Monoclinic Ba4CuAs from first principles

Ba4CuAs was built from Ba4AuAs (P2/m) by replacing Au by Cu.

How was it computed?
r2SCAN: meta-GGA DFT, gave the structure
HSE06: hybrid DFT, relaxed for itself
PBEsol: plane-wave DFT, relaxed for itself

Computing times, on virtual CPUs of a shared AMD EPYC server
Method | k-points | One run
r2SCAN | 5×8×5 | 1.9 min on 1 CPU
PBEsol | 5×8×5 | 62 s on 1 CPU
r2SCAN+SOC | 5×8×5 | 1.9 min on 2 CPUs
HSE06 | 4×7×4 | 64 s on 4 CPUs
One run is the wall time to compute the 6-atom cell from scratch, at fixed geometry with those k-points, plus any analysis of its bands, orbitals and charges, which differs between methods.

HSE06 tends to make a metal's bands too wide and its moments too large, so a GGA is often nearer to measurement. The density of states is a broadened average over interpolated bands, and can be 20% or more from the value at the Fermi level itself.

Where are the atoms?
data_Ba4CuAs
_symmetry_space_group_name_H-M 'P2/m'
_symmetry_Int_Tables_number 10
_cell_length_a 8.223
_cell_length_b 4.714
_cell_length_c 8.333
_cell_angle_alpha 90
_cell_angle_beta 109.03
_cell_angle_gamma 90
loop_
_atom_site_label
_atom_site_fract_x
_atom_site_fract_y
_atom_site_fract_z
As1 0 0.5 0.5
Ba1 0.2276 0 0.7392
Ba2 0.2271 0.5 0.2497
Cu1 0 0 0

What is known of its stability?
At 0 K, r2SCAN finds no imaginary vibration at the zone centre.

What does the calculation predict?
Formation energy (eV/atom): r2SCAN gives −0.473, HSE06 gives −0.468, PBEsol gives −0.347
Volume per atom (Å³): r2SCAN gives 50.90, HSE06 gives 51.41, PBEsol gives 47.39
Bulk modulus (GPa): HSE06 gives 12, PBEsol gives 12
Density of states at E_F (states/eV per atom): r2SCAN gives 0.87, HSE06 gives 0.70, PBEsol gives 1.03
Shear modulus (GPa): HSE06 gives 5, PBEsol gives 4
Debye temperature from elasticity (K): HSE06 gives 103, PBEsol gives 96

It has no band gap in r2SCAN, and the states at the Fermi level are mainly Ba s and Ba d. It has none in HSE06 either. The machine-learned potential PET-MAD-S 1.6 disagrees on the Debye temperature from elasticity, giving 130 K.